Relaxed structures: TiMoN2

In TiMoN2, every Ti atom was replaced by Cr or Hf. Each began in the structure of TiMoN2, and the atoms and the lattice relaxed within its symmetry.

CrMoN2 (P3m1), relaxed in PBE (VASP) (doubtful):
{"group": "P3m1", "cell": {"a": 2.79, "c": 10.859}, "sites": [["Cr", "1a", 0, 0, 0.5084], ["Cr", "1a", 0, 0, 0.7406], ["Mo", "1a", 0, 0, 0.2593], ["Mo", "1a", 0, 0, 0.9918], ["N", "1b", "1/3", "2/3", 0.1316], ["N", "1b", "1/3", "2/3", 0.3871], ["N", "1c", "2/3", "1/3", 0.6239], ["N", "1c", "2/3", "1/3", 0.8572]]}

HfMoN2 (P3m1), relaxed in PBE (VASP):
{"group": "P3m1", "cell": {"a": 2.967, "c": 11.569}, "sites": [["Hf", "1a", 0, 0, 0.497], ["Hf", "1a", 0, 0, 0.7533], ["Mo", "1a", 0, 0, 0.0023], ["Mo", "1a", 0, 0, 0.2451], ["N", "1b", "1/3", "2/3", 0.1304], ["N", "1b", "1/3", "2/3", 0.3626], ["N", "1c", "2/3", "1/3", 0.6244], ["N", "1c", "2/3", "1/3", 0.8849]]}

HfMoN2 (P3m1), held on the lattice of TiMoN2, relaxed in PBE (VASP):
{"group": "P3m1", "cell": {"a": 2.876, "c": 11.116}, "sites": [["Hf", "1a", 0, 0, 0.4974], ["Hf", "1a", 0, 0, 0.7533], ["Mo", "1a", 0, 0, 0.0024], ["Mo", "1a", 0, 0, 0.2456], ["N", "1b", "1/3", "2/3", 0.1288], ["N", "1b", "1/3", "2/3", 0.364], ["N", "1c", "2/3", "1/3", 0.6254], ["N", "1c", "2/3", "1/3", 0.8831]]}
